Relaxed structures: SnGeTe2

In a sheet of SnGeTe2, one Te atom in 18 (5-fold site) was replaced by S or Sb. All runs used one cell of 36 atoms, in which the atoms and the in-plane lattice relaxed.

A sheet of SnGeTe2, relaxed in r2SCAN:
36
Lattice="12.9307 0 0 0 14.2471 0 0 0 16.131" pbc="T T F"
Te 2.155 3.552 6.515
Te 6.465 3.552 6.515
Te 10.776 3.552 6.515
Te 2.155 8.301 6.515
Te 6.465 8.301 6.515
Te 10.776 8.301 6.515
Te 2.155 13.05 6.515
Te 6.465 13.05 6.515
Te 10.776 13.05 6.515
Ge 0 0.644 6.702
Ge 4.31 0.644 6.702
Ge 8.62 0.644 6.702
Ge 0 5.393 6.702
Ge 4.31 5.393 6.702
Ge 8.62 5.393 6.702
Ge 0 10.142 6.702
Ge 4.31 10.142 6.702
Ge 8.62 10.142 6.702
Te 0 1.041 9.4
Te 4.31 1.041 9.4
Te 8.62 1.041 9.4
Sn 2.155 3.101 9.375
Sn 6.465 3.101 9.375
Sn 10.776 3.101 9.375
Te 0 5.79 9.4
Te 4.31 5.79 9.4
Te 8.62 5.79 9.4
Sn 2.155 7.85 9.375
Sn 6.465 7.85 9.375
Sn 10.776 7.85 9.375
Te 0 10.54 9.4
Te 4.31 10.54 9.4
Te 8.62 10.54 9.4
Sn 2.155 12.599 9.375
Sn 6.465 12.599 9.375
Sn 10.776 12.599 9.375

S substituting for Te (5-fold site) in a sheet of SnGeTe2, 1 in 18, relaxed in r2SCAN:
36
Lattice="12.836 0 0 0 14.2194 0 0 0 16.131" pbc="T T F"
Te 6.418 3.533 6.503
Te 2.134 3.575 6.464
Te 10.702 3.575 6.464
Te 2.165 8.288 6.535
Te 10.671 8.288 6.535
Te 2.118 13.019 6.55
Te 6.418 13.009 6.524
Te 10.718 13.019 6.55
Ge 0 0.695 6.605
Te 6.418 8.299 6.645
Ge 4.271 0.633 6.691
Ge 8.565 0.633 6.691
Ge 0 5.432 6.682
Ge 4.278 5.388 6.728
Ge 8.558 5.388 6.728
Ge 0 10.121 6.733
Ge 4.29 10.151 6.768
Ge 8.546 10.151 6.768
S 0 1.141 8.932
Sn 1.939 2.934 9.286
Sn 10.897 2.934 9.286
Te 4.241 1.04 9.384
Te 8.595 1.04 9.384
Sn 6.418 3.107 9.362
Te 4.25 5.707 9.435
Te 8.586 5.707 9.435
Te 0 5.798 9.389
Sn 2.149 7.839 9.392
Sn 10.687 7.839 9.392
Te 0 10.477 9.43
Sn 2.093 12.609 9.424
Sn 6.418 12.632 9.396
Sn 10.743 12.609 9.424
Sn 6.418 7.742 9.496
Te 4.251 10.585 9.464
Te 8.585 10.585 9.464

S substituting for Te (5-fold site) in a sheet of SnGeTe2, 1 in 18, relaxed in PBEsol:
36
Lattice="12.8779 0 0 0 13.2661 0 0 0 16.131" pbc="T T F"
Te 2.146 3.217 6.397
Te 6.439 3.215 6.425
Te 10.732 3.217 6.397
Te 2.16 7.633 6.444
Te 10.718 7.633 6.444
Te 6.439 7.635 6.537
Te 2.145 12.042 6.454
Te 6.439 12.034 6.451
Te 10.733 12.042 6.454
Ge 0 0.707 6.694
Ge 4.297 0.667 6.777
Ge 8.581 0.667 6.777
Ge 0 5.117 6.76
Ge 4.277 5.092 6.799
Ge 8.601 5.092 6.799
Ge 0 9.523 6.797
Ge 4.293 9.534 6.823
Ge 8.585 9.534 6.823
S 0 0.954 9.049
Sn 1.981 2.833 9.244
Sn 10.897 2.833 9.244
Sn 6.439 3.003 9.287
Sn 2.15 7.407 9.307
Sn 10.728 7.407 9.307
Sn 6.439 11.844 9.321
Sn 2.079 11.902 9.326
Sn 10.799 11.902 9.326
Sn 6.439 7.354 9.397
Te 4.283 0.912 9.49
Te 8.595 0.912 9.49
Te 0 5.325 9.48
Te 4.245 5.264 9.518
Te 8.633 5.264 9.518
Te 0 9.739 9.511
Te 4.24 9.805 9.536
Te 8.638 9.805 9.536

Sb substituting for Te (5-fold site) in a sheet of SnGeTe2, 1 in 18, relaxed in r2SCAN:
36
Lattice="12.8215 0 0 0 14.0546 0 0 0 16.131" pbc="T T F"
Te 2.141 12.891 6.424
Te 10.681 12.891 6.424
Te 2.122 3.456 6.478
Te 6.411 3.489 6.463
Te 10.7 3.456 6.478
Te 2.14 8.18 6.483
Te 6.411 8.192 6.489
Te 10.682 8.18 6.483
Te 6.411 12.853 6.458
Ge 4.276 0.652 6.718
Ge 8.545 0.652 6.718
Ge 0 5.305 6.727
Ge 4.248 5.317 6.727
Ge 8.573 5.317 6.727
Ge 0 10.026 6.707
Ge 4.266 10.048 6.74
Ge 8.555 10.048 6.74
Ge 0 0.7 6.904
Sn 2.061 2.971 9.348
Sn 10.761 2.971 9.348
Sn 6.411 3.087 9.321
Sn 2.135 7.757 9.345
Sn 6.411 7.774 9.346
Sn 10.687 7.757 9.345
Sn 6.411 12.438 9.322
Sn 2.091 12.542 9.277
Sn 10.73 12.542 9.277
Te 4.283 1.005 9.44
Te 8.539 1.005 9.44
Te 0 5.682 9.439
Te 4.266 5.686 9.431
Te 8.555 5.686 9.431
Te 0 10.416 9.409
Te 4.255 10.394 9.444
Te 8.567 10.394 9.444
Sb 0 0.914 9.642

Sb substituting for Te (5-fold site) in a sheet of SnGeTe2, 1 in 18, relaxed in PBEsol:
36
Lattice="12.7599 0 0 0 13.3708 0 0 0 16.131" pbc="T T F"
Te 2.109 3.212 6.419
Te 6.38 3.237 6.397
Te 10.651 3.212 6.419
Te 2.131 7.696 6.41
Te 6.38 7.705 6.424
Te 10.629 7.696 6.41
Te 6.38 12.147 6.395
Te 2.122 12.167 6.396
Te 10.638 12.167 6.396
Ge 4.251 0.68 6.769
Ge 8.509 0.68 6.769
Ge 0 5.121 6.783
Ge 4.229 5.127 6.779
Ge 8.531 5.127 6.779
Ge 0 9.603 6.77
Ge 4.245 9.618 6.788
Ge 8.514 9.618 6.788
Ge 0 0.704 6.974
Sn 2.079 12 9.249
Sn 10.681 12 9.249
Sn 2.052 2.911 9.28
Sn 10.707 2.911 9.28
Sn 6.38 3.028 9.252
Sn 2.125 7.464 9.269
Sn 6.38 7.461 9.278
Sn 10.635 7.464 9.269
Sn 6.38 11.904 9.253
Te 4.265 0.906 9.494
Te 8.495 0.906 9.494
Te 4.234 5.349 9.491
Te 8.526 5.349 9.491
Te 0 5.356 9.502
Te 0 9.834 9.484
Te 4.239 9.827 9.505
Te 8.521 9.827 9.505
Sb 0 0.857 9.728
